Relaxed structures: CaGa4O7

A uniaxial stress strained CaGa4O7 along [100]. Positive strain is tensile. The atoms and the rest of the lattice relaxed, so that the only stress is the imposed one.

CaGa4O7 (C2/c), relaxed in r2SCAN (VASP):
{"group": "C2/c", "cell": {"a": 13.153, "b": 9.147, "c": 5.636, "beta": 104.83}, "sites": [["Ca", "4e", 0, 0.2063, 0.25], ["Ga", "8f", 0.121, 0.4369, 0.7444], ["Ga", "8f", 0.16, 0.0855, 0.8131], ["O", "4e", 0, 0.4637, 0.25], ["O", "8f", 0.1136, 0.2502, 0.6349], ["O", "8f", 0.114, 0.0656, 0.093], ["O", "8f", 0.1929, 0.4381, 0.0799]]}

CaGa4O7 (C2/c), relaxed in PBEsol (VASP):
{"group": "C2/c", "cell": {"a": 13.115, "b": 9.131, "c": 5.619, "beta": 104.8}, "sites": [["Ca", "4e", 0, 0.2068, 0.25], ["Ga", "8f", 0.1207, 0.4361, 0.7419], ["Ga", "8f", 0.1597, 0.0852, 0.8147], ["O", "4e", 0, 0.4628, 0.25], ["O", "8f", 0.1129, 0.2491, 0.6335], ["O", "8f", 0.1136, 0.0669, 0.0956], ["O", "8f", 0.1927, 0.4376, 0.0785]]}

CaGa4O7 (C2/c), +0.8% uniaxial strain along [100], relaxed in r2SCAN (VASP):
{"group": "C2/c", "cell": {"a": 13.26, "b": 9.124, "c": 5.63, "beta": 105.15}, "sites": [["Ca", "4e", 0, 0.2034, 0.25], ["Ga", "8f", 0.1203, 0.4375, 0.7427], ["Ga", "8f", 0.1611, 0.0857, 0.8131], ["O", "4e", 0, 0.4632, 0.25], ["O", "8f", 0.1138, 0.2504, 0.6339], ["O", "8f", 0.1143, 0.0651, 0.091], ["O", "8f", 0.1926, 0.4381, 0.0793]]}

CaGa4O7 (C2/c), +0.8% uniaxial strain along [100], relaxed in PBEsol (VASP):
{"group": "C2/c", "cell": {"a": 13.22, "b": 9.104, "c": 5.613, "beta": 105.08}, "sites": [["Ca", "4e", 0, 0.204, 0.25], ["Ga", "8f", 0.12, 0.4368, 0.7409], ["Ga", "8f", 0.1608, 0.0854, 0.8146], ["O", "4e", 0, 0.4623, 0.25], ["O", "8f", 0.113, 0.2493, 0.6324], ["O", "8f", 0.114, 0.0664, 0.0937], ["O", "8f", 0.1924, 0.4376, 0.0783]]}

CaGa4O7 (C2/c), +1.6% uniaxial strain along [100], relaxed in r2SCAN (VASP):
{"group": "C2/c", "cell": {"a": 13.366, "b": 9.099, "c": 5.625, "beta": 105.47}, "sites": [["Ca", "4e", 0, 0.2004, 0.25], ["Ga", "8f", 0.1196, 0.4382, 0.7414], ["Ga", "8f", 0.1622, 0.0858, 0.8132], ["O", "4e", 0, 0.4627, 0.25], ["O", "8f", 0.114, 0.2505, 0.633], ["O", "8f", 0.1146, 0.0645, 0.0891], ["O", "8f", 0.1923, 0.4382, 0.079]]}

CaGa4O7 (C2/c), +1.6% uniaxial strain along [100], relaxed in PBEsol (VASP):
{"group": "C2/c", "cell": {"a": 13.325, "b": 9.078, "c": 5.608, "beta": 105.39}, "sites": [["Ca", "4e", 0, 0.201, 0.25], ["Ga", "8f", 0.1193, 0.4375, 0.7396], ["Ga", "8f", 0.162, 0.0856, 0.8144], ["O", "4e", 0, 0.4618, 0.25], ["O", "8f", 0.1132, 0.2495, 0.6313], ["O", "8f", 0.1144, 0.0659, 0.0915], ["O", "8f", 0.1921, 0.4375, 0.078]]}

CaGa4O7 (C2/c), +2.4% uniaxial strain along [100], relaxed in r2SCAN (VASP):
{"group": "C2/c", "cell": {"a": 13.471, "b": 9.072, "c": 5.621, "beta": 105.81}, "sites": [["Ca", "4e", 0, 0.1968, 0.25], ["Ga", "8f", 0.1187, 0.4388, 0.74], ["Ga", "8f", 0.1636, 0.0859, 0.8125], ["O", "4e", 0, 0.4621, 0.25], ["O", "8f", 0.1142, 0.2506, 0.6316], ["O", "8f", 0.1149, 0.0638, 0.0859], ["O", "8f", 0.1918, 0.4381, 0.0787]]}

CaGa4O7 (C2/c), +2.4% uniaxial strain along [100], relaxed in PBEsol (VASP):
{"group": "C2/c", "cell": {"a": 13.43, "b": 9.053, "c": 5.604, "beta": 105.72}, "sites": [["Ca", "4e", 0, 0.198, 0.25], ["Ga", "8f", 0.1186, 0.4382, 0.7382], ["Ga", "8f", 0.1631, 0.0857, 0.8143], ["O", "4e", 0, 0.4614, 0.25], ["O", "8f", 0.1134, 0.2496, 0.6302], ["O", "8f", 0.1147, 0.0653, 0.0893], ["O", "8f", 0.1918, 0.4375, 0.0776]]}

CaGa4O7 (C2/c), +2.4% uniaxial strain along [100], other dimensions held, relaxed in r2SCAN (VASP):
{"group": "C2/c", "cell": {"a": 13.471, "b": 9.149, "c": 5.646, "beta": 105.19}, "sites": [["Ca", "4e", 0, 0.2007, 0.25], ["Ga", "8f", 0.1194, 0.4375, 0.7425], ["Ga", "8f", 0.1629, 0.0852, 0.8143], ["O", "4e", 0, 0.464, 0.25], ["O", "8f", 0.1137, 0.2497, 0.636], ["O", "8f", 0.1154, 0.0641, 0.0903], ["O", "8f", 0.1924, 0.4406, 0.0783]]}

CaGa4O7 (C2/c), +2.4% uniaxial strain along [100], other dimensions held, relaxed in PBEsol (VASP):
{"group": "C2/c", "cell": {"a": 13.43, "b": 9.131, "c": 5.627, "beta": 105.14}, "sites": [["Ca", "4e", 0, 0.2015, 0.25], ["Ga", "8f", 0.1193, 0.4369, 0.7414], ["Ga", "8f", 0.1624, 0.0851, 0.8151], ["O", "4e", 0, 0.4631, 0.25], ["O", "8f", 0.1129, 0.249, 0.6343], ["O", "8f", 0.1148, 0.0654, 0.0924], ["O", "8f", 0.1924, 0.44, 0.078]]}
